Relaxed structures: InAlPAs

Biaxial strain was applied to InAlPAs in the (0001) plane. Positive strain is tensile. Indices refer to the conventional cell of the ordered crystal (P3m1). The atoms and the rest of the lattice relaxed, so that the only stress is the imposed one.

InAlPAs (P3m1), -0.8% biaxial strain in the (0001) plane, relaxed in PBE (VASP):
{"group": "P3m1", "cell": {"a": 4.075, "c": 6.834}, "sites": [["Al", "1a", 0, 0, 0.4927], ["As", "1a", 0, 0, 0.8548], ["In", "1c", "2/3", "1/3", 0.0123], ["P", "1c", "2/3", "1/3", 0.3901]]}

InAlPAs (P3m1), -1.6% biaxial strain in the (0001) plane, relaxed in PBE (VASP):
{"group": "P3m1", "cell": {"a": 4.043, "c": 6.861}, "sites": [["Al", "1a", 0, 0, 0.4934], ["As", "1a", 0, 0, 0.8536], ["In", "1c", "2/3", "1/3", 0.0136], ["P", "1c", "2/3", "1/3", 0.3894]]}

InAlPAs (P3m1), -2.4% biaxial strain in the (0001) plane, relaxed in PBE (VASP):
{"group": "P3m1", "cell": {"a": 4.01, "c": 6.889}, "sites": [["Al", "1a", 0, 0, 0.4941], ["As", "1a", 0, 0, 0.8524], ["In", "1c", "2/3", "1/3", 0.0149], ["P", "1c", "2/3", "1/3", 0.3886]]}

InAlPAs (P3m1), -2.4% biaxial strain in the (0001) plane, other dimensions held, relaxed in PBE (VASP):
{"group": "P3m1", "cell": {"a": 4.01, "c": 6.807}, "sites": [["Al", "1a", 0, 0, 0.493], ["As", "1a", 0, 0, 0.853], ["In", "1c", "2/3", "1/3", 0.0143], ["P", "1c", "2/3", "1/3", 0.3897]]}
